Computed properties of Ca2TiRuO6 (Fm-3m)

Ca2TiRuO6 was modelled from Sr2TiRuO6 (I4/m; itself made from SrRuO3 by substitution) by replacing Sr by Ba, then replacing Ba by Ca.

Method
We optimised the atoms and lattice with plane-wave PBE, keeping the symmetry. For comparison we relaxed it with the machine-learned potential SevenNet-0.

Computing times, on virtual CPUs of a shared Intel Xeon (Granite Rapids) server
Method | k-points | One run
PBE | 8×8×8 | 40 s on 1 CPU
r2SCAN | 8×8×8 | 2.3 min on 1 CPU
SevenNet-0 | n/a | under 1 s on 1 CPU
One run is the wall time to compute the 10-atom cell from scratch, at fixed geometry with those k-points, plus any analysis of its bands, orbitals and charges, which differs between methods.

A machine-learned potential finds that this structure, once disturbed, distorts and gains at least 67 meV per atom. The density of states is a broadened average over interpolated bands, and can be 20% or more from the value at the Fermi level itself. PBE often misses the gap of magnetic compounds like this one. Bulk Ca2TiRuO6 was computed with parallel spins. At its relaxed geometry under PBE, the lower of two antiparallel starts ends within 15 meV per magnetic atom, so the true order is left open.

Properties
Property | PBE | SevenNet-0
Formation energy (eV/atom) | −2.407 | −2.424
Spin moment per atom (μB) | 0.20 | n/a
Volume per atom (Å³) | 11.80 | 11.95
Bulk modulus (GPa) | n/a | 170
Density of states at E_F (states/eV per atom) | 0.23 | n/a

It has no band gap in PBE, and the states at the Fermi level are mainly Ru d and O p.

Stability
At 0 K, SevenNet-0 finds it unstable, with imaginary vibration at the zone centre (down to 209i cm⁻¹).

Structure
The crystal is cubic (Fm-3m). Its primitive cell in POSCAR format:
Ca2TiRuO6
1.0
-2.7531 3.8935 -2.7531
2.7531 3.8935 2.7531
2.7531 -3.8935 -2.7531
O Ti Ca Ru
6 1 2 1
Direct
0.2487 0.7513 0
0.7513 0.7513 0.5026
0.2487 0.2487 0.4974
0.7513 0.2487 0
0.2487 0.2487 0
0.7513 0.7513 0
0 0 0
0.75 0.25 0.5
0.25 0.75 0.5
0.5 0.5 0